Relaxed structures: CsSnSe3

In CsSnSe3, a fraction x of the Sn atoms was replaced by Pb. Every composition used one cell of 10 atoms with 2 of these sites, and the atoms and the lattice relaxed.

CsSnSe3 (P-1), relaxed in r2SCAN (VASP):
{"group": "P-1", "cell": {"a": 7.16, "b": 7.692, "c": 8.084, "alpha": 99.58, "beta": 114.76, "gamma": 107.26}, "sites": [["Cs", "2i", 0.2268, 0.1925, 0.3511], ["Se", "2i", 0.1863, 0.6105, 0.6265], ["Se", "2i", 0.2253, 0.7004, 0.2215], ["Se", "2i", 0.3368, 0.2279, 0.9307], ["Sn", "2i", 0.221, 0.5099, 0.9272]]}

CsSnSe3 (P-1), relaxed in PBEsol (VASP):
{"group": "P-1", "cell": {"a": 7.093, "b": 7.492, "c": 8.009, "alpha": 99.64, "beta": 115.17, "gamma": 106.64}, "sites": [["Cs", "2i", 0.2237, 0.1937, 0.3471], ["Se", "2i", 0.1906, 0.6119, 0.6264], ["Se", "2i", 0.2301, 0.6986, 0.2307], ["Se", "2i", 0.3394, 0.2192, 0.9338], ["Sn", "2i", 0.2208, 0.5087, 0.9276]]}

CsSnSe3 (P-1), relaxed in HSE06 (VASP):
{"group": "P-1", "cell": {"a": 7.148, "b": 7.981, "c": 8.1, "alpha": 102.71, "beta": 106.89, "gamma": 113.49}, "sites": [["Cs", "2i", 0.2236, 0.3514, 0.1865], ["Se", "2i", 0.1871, 0.63, 0.6022], ["Se", "2i", 0.2228, 0.2246, 0.7044], ["Se", "2i", 0.3366, 0.9272, 0.241], ["Sn", "2i", 0.2187, 0.9266, 0.5064]]}

Cs2SnPbSe6 (P1), relaxed in PBEsol (VASP):
10
Lattice="7.2236 0.0946 0.0234 -2.2099 6.9868 -0.0369 -3.4772 -2.2512 6.9082" pbc="T T T"
Se 2.883 5.452 0.448
Sn 4.261 3.323 0.484
Se -0.756 4.274 1.688
Cs -0.012 0.566 2.422
Se 3.707 1.899 2.596
Se -2.146 2.952 4.17
Cs 1.586 4.282 4.453
Se 2.145 0.467 5.32
Pb -2.764 1.545 6.417
Se -1.222 -0.607 6.475

Cs2SnPbSe6 (P1), relaxed in HSE06 (VASP) (doubtful: it relaxed to a cell whose proportions differ from the given one's by over 8%):
10
Lattice="7.282 -0.001 0.1185 -2.326 7.6818 -0.2422 -3.3816 -2.5877 6.8169" pbc="T T T"
Se 2.881 5.691 0.414
Sn 4.289 3.608 0.47
Se -0.815 4.784 1.461
Cs 0.005 0.54 2.372
Se 3.757 2.091 2.514
Se -2.183 3.053 4.105
Cs 1.58 4.576 4.309
Se 2.273 0.244 5.295
Pb -2.728 1.488 6.219
Se -1.187 -0.609 6.306

CsPbSe3 (P-1), relaxed in PBEsol (VASP):
{"group": "P-1", "cell": {"a": 7.145, "b": 7.616, "c": 8.166, "alpha": 114.2, "beta": 110.7, "gamma": 95.81}, "sites": [["Cs", "2i", 0.1625, 0.3695, 0.2292], ["Pb", "2i", 0.4237, 0.0274, 0.704], ["Se", "2i", 0.1954, 0.8955, 0.2955], ["Se", "2i", 0.3309, 0.4238, 0.8584], ["Se", "2i", 0.3388, 0.6939, 0.7744]]}

CsPbSe3 (P-1), relaxed in HSE06 (VASP):
{"group": "P-1", "cell": {"a": 7.51, "b": 7.755, "c": 8.422, "alpha": 114.03, "beta": 112.17, "gamma": 94.04}, "sites": [["Cs", "2i", 0.1484, 0.3671, 0.2237], ["Pb", "2i", 0.423, 0.0221, 0.6939], ["Se", "2i", 0.2141, 0.9058, 0.2977], ["Se", "2i", 0.3443, 0.4288, 0.8586], ["Se", "2i", 0.3443, 0.6828, 0.7723]]}
